Relaxed structures: Sc6InN7

Biaxial strain was applied to Sc6InN7 in the (0001) plane. Positive strain is tensile. Indices refer to the conventional cell of the ordered crystal (R-3m). On the cubic axes of the simpler crystal in which Sc and In aren't told apart, (0001) is of the type {111}. The atoms and the rest of the lattice relaxed, so that the only stress is the imposed one.

Sc6InN7 (R-3m), -2% biaxial strain in the (0001) plane, relaxed in PBEsol (VASP):
{"group": "R-3m", "cell": {"a": 3.124, "c": 54.881}, "sites": [["In", "3b", 0, 0, 0.5], ["N", "3a", 0, 0, 0], ["N", "6c", 0, 0, 0.1413], ["N", "6c", 0, 0, 0.286], ["N", "6c", 0, 0, 0.428], ["Sc", "6c", 0, 0, 0.071], ["Sc", "6c", 0, 0, 0.2149], ["Sc", "6c", 0, 0, 0.357]]}

Sc6InN7 (R-3m), -1% biaxial strain in the (0001) plane, relaxed in PBEsol (VASP):
{"group": "R-3m", "cell": {"a": 3.156, "c": 54.613}, "sites": [["In", "3b", 0, 0, 0.5], ["N", "3a", 0, 0, 0], ["N", "6c", 0, 0, 0.1413], ["N", "6c", 0, 0, 0.286], ["N", "6c", 0, 0, 0.428], ["Sc", "6c", 0, 0, 0.071], ["Sc", "6c", 0, 0, 0.2149], ["Sc", "6c", 0, 0, 0.357]]}

Sc6InN7 (R-3m), +1% biaxial strain in the (0001) plane, relaxed in PBEsol (VASP):
{"group": "R-3m", "cell": {"a": 3.22, "c": 54.085}, "sites": [["In", "3b", 0, 0, 0.5], ["N", "3a", 0, 0, 0], ["N", "6c", 0, 0, 0.1413], ["N", "6c", 0, 0, 0.286], ["N", "6c", 0, 0, 0.4281], ["Sc", "6c", 0, 0, 0.071], ["Sc", "6c", 0, 0, 0.2148], ["Sc", "6c", 0, 0, 0.357]]}

Sc6InN7 (R-3m), +2% biaxial strain in the (0001) plane, relaxed in PBEsol (VASP):
{"group": "R-3m", "cell": {"a": 3.252, "c": 53.824}, "sites": [["In", "3b", 0, 0, 0.5], ["N", "3a", 0, 0, 0], ["N", "6c", 0, 0, 0.1414], ["N", "6c", 0, 0, 0.2859], ["N", "6c", 0, 0, 0.4281], ["Sc", "6c", 0, 0, 0.0711], ["Sc", "6c", 0, 0, 0.2147], ["Sc", "6c", 0, 0, 0.357]]}

Sc6InN7 (R-3m), +2% biaxial strain in the (0001) plane, other dimensions held, relaxed in PBEsol (VASP):
{"group": "R-3m", "cell": {"a": 3.252, "c": 54.348}, "sites": [["In", "3b", 0, 0, 0.5], ["N", "3a", 0, 0, 0], ["N", "6c", 0, 0, 0.1413], ["N", "6c", 0, 0, 0.286], ["N", "6c", 0, 0, 0.4281], ["Sc", "6c", 0, 0, 0.0711], ["Sc", "6c", 0, 0, 0.2148], ["Sc", "6c", 0, 0, 0.357]]}
